Computed properties of Zr2InSe3 (P-3m1)

The starting structure is that of InSn2Te3 (P-3m1), with Sn replaced by Zr and Te replaced by Se.

PBE: plane-wave DFT (Quantum ESPRESSO), gave the structure
PET-OMat-S: machine-learned potential, relaxed for itself

Computing times, on virtual CPUs of a shared server
Method | k-points | One run
PBE (Quantum ESPRESSO) | 11×11×3 | 95 s on 8 CPUs
TPSS (VASP) | 11×11×3 | not given
PET-OMat-S | n/a | under 1 s on 1 CPU
One run is the wall time to compute the 6-atom cell from scratch, at fixed geometry with those k-points, plus any analysis of its bands, orbitals and charges, which differs between methods.

A machine-learned potential finds that this structure, once disturbed, distorts and gains at least 35 meV per atom. The density of states is a broadened average over interpolated bands, and can be 20% or more from the value at the Fermi level itself.

The crystal is trigonal, P-3m1 (No. 164), with a = 3.852 Å, c = 11.553 Å. Its sites are Se 2d (1/3, 2/3, 0.2286), 1b (0, 0, 1/2); Zr 2d (2/3, 1/3, 0.3708); In 1a (0, 0, 0).

Formation energy (eV/atom): PBE gives −1.009, PET-OMat-S gives −1.012
Volume per atom (Å³): PBE gives 24.74, PET-OMat-S gives 24.69
Density of states at E_F (states/eV per atom): PBE gives 0.59

It has no band gap in PBE. Local-orbital LDA in the program CP2K disagrees on the volume per atom, giving 22.24 Å³.

At 0 K, PET-OMat-S finds almost no stiffness against one strain.